Relaxed structures: WCo8

In WCo8, one Co atom in 24 (next to 10 Co and 2 W) was replaced by Zn or Ir. All runs used one cell of 27 atoms, in which the atoms and the lattice relaxed.

WCo8 (I4/mmm), spin-polarized, relaxed in r2SCAN+rVV10:
{"group": "I4/mmm", "cell": {"a": 7.529, "c": 3.534}, "sites": [["Co", "8h", 0.1712, 0.1712, 0.5], ["Co", "8i", 0, 0.3388, 0], ["W", "2a", 0, 0, 0]]}

Zn substituting for Co (next to 10 Co and 2 W) in WCo8 (I4/mmm), 1 in 24, spin-polarized, relaxed in r2SCAN:
{"group": "Fmm2", "cell": {"a": 10.71, "b": 10.712, "c": 10.681}, "sites": [["Co", "4a", 0, 0, 0.6696], ["Co", "8c", 0, 0.1688, 0.5021], ["Co", "8c", 0, 0.1706, 0.8315], ["Co", "8c", 0, 0.1743, 0.1661], ["Co", "8d", 0.1658, 0, 0.8278], ["Co", "8d", 0.1675, 0, 0.1691], ["Co", "16e", 0.1656, 0.1729, 0.0009], ["Co", "16e", 0.1678, 0.1694, 0.669], ["Co", "16e", 0.17, 0.1711, 0.3308], ["W", "4a", 0, 0, 0.0018], ["W", "8d", 0.1753, 0, 0.5028], ["Zn", "4a", 0, 0, 0.327]]}

Zn substituting for Co (next to 10 Co and 2 W) in WCo8 (I4/mmm), 1 in 24, spin-polarized, relaxed in PBEsol:
{"group": "Fmm2", "cell": {"a": 10.518, "b": 10.553, "c": 10.566}, "sites": [["Co", "4a", 0, 0, 0.3293], ["Co", "8c", 0, 0.1661, 0.1708], ["Co", "8c", 0, 0.1695, 0.8329], ["Co", "8d", 0.1688, 0, 0.4988], ["Co", "8d", 0.1699, 0, 0.1674], ["Co", "8d", 0.1745, 0, 0.8354], ["Co", "16e", 0.1693, 0.1666, 0.3307], ["Co", "16e", 0.1702, 0.1696, 0.6678], ["Co", "16e", 0.1721, 0.166, 0.9998], ["W", "4a", 0, 0, 0.998], ["W", "8c", 0, 0.1724, 0.4958], ["Zn", "4a", 0, 0, 0.6771]]}

Zn substituting for Co (next to 10 Co and 2 W) in WCo8 (I4/mmm), 1 in 24, spin-polarized, relaxed in r2SCAN+rVV10:
{"group": "Fmm2", "cell": {"a": 10.646, "b": 10.671, "c": 10.638}, "sites": [["Co", "4a", 0, 0, 0.6701], ["Co", "8c", 0, 0.1691, 0.502], ["Co", "8c", 0, 0.1707, 0.8316], ["Co", "8c", 0, 0.175, 0.1661], ["Co", "8d", 0.1654, 0, 0.8275], ["Co", "8d", 0.1679, 0, 0.1686], ["Co", "16e", 0.1655, 0.1735, 0.0012], ["Co", "16e", 0.1675, 0.1694, 0.6691], ["Co", "16e", 0.17, 0.1712, 0.3307], ["W", "4a", 0, 0, 0.0027], ["W", "8d", 0.1753, 0, 0.5028], ["Zn", "4a", 0, 0, 0.3262]]}

Ir substituting for Co (next to 10 Co and 2 W) in WCo8 (I4/mmm), 1 in 24, spin-polarized, relaxed in r2SCAN:
{"group": "Fmm2", "cell": {"a": 10.718, "b": 10.745, "c": 10.758}, "sites": [["Co", "4a", 0, 0, 0.3279], ["Co", "8c", 0, 0.1668, 0.1709], ["Co", "8c", 0, 0.1696, 0.8318], ["Co", "8d", 0.1685, 0, 0.1694], ["Co", "8d", 0.1706, 0, 0.8323], ["Co", "8d", 0.1744, 0, 0.4979], ["Co", "16e", 0.1696, 0.1662, 0.3309], ["Co", "16e", 0.1704, 0.1673, 0.9999], ["Co", "16e", 0.1716, 0.1684, 0.6694], ["Ir", "4a", 0, 0, 0.6676], ["W", "4a", 0, 0, 0.0009], ["W", "8c", 0, 0.1659, 0.499]]}

Ir substituting for Co (next to 10 Co and 2 W) in WCo8 (I4/mmm), 1 in 24, spin-polarized, relaxed in PBEsol:
{"group": "Fmm2", "cell": {"a": 10.544, "b": 10.577, "c": 10.609}, "sites": [["Co", "4a", 0, 0, 0.3288], ["Co", "8c", 0, 0.1662, 0.1708], ["Co", "8c", 0, 0.1692, 0.8321], ["Co", "8d", 0.1686, 0, 0.1687], ["Co", "8d", 0.1708, 0, 0.8336], ["Co", "8d", 0.1726, 0, 0.4976], ["Co", "16e", 0.1691, 0.1664, 0.3311], ["Co", "16e", 0.171, 0.169, 0.6688], ["Co", "16e", 0.1712, 0.1665, 0.0002], ["Ir", "4a", 0, 0, 0.6698], ["W", "4a", 0, 0, 0], ["W", "8c", 0, 0.1694, 0.4976]]}

Ir substituting for Co (next to 10 Co and 2 W) in WCo8 (I4/mmm), 1 in 24, spin-polarized, relaxed in r2SCAN+rVV10:
{"group": "Fmm2", "cell": {"a": 10.659, "b": 10.692, "c": 10.712}, "sites": [["Co", "4a", 0, 0, 0.6725], ["Co", "8c", 0, 0.1689, 0.8303], ["Co", "8c", 0, 0.171, 0.1676], ["Co", "8c", 0, 0.1747, 0.5018], ["Co", "8d", 0.1668, 0, 0.8287], ["Co", "8d", 0.1699, 0, 0.1687], ["Co", "16e", 0.1664, 0.1698, 0.6693], ["Co", "16e", 0.1671, 0.1713, 0.0001], ["Co", "16e", 0.1687, 0.1719, 0.3304], ["Ir", "4a", 0, 0, 0.3323], ["W", "4a", 0, 0, 0.9992], ["W", "8d", 0.167, 0, 0.5013]]}
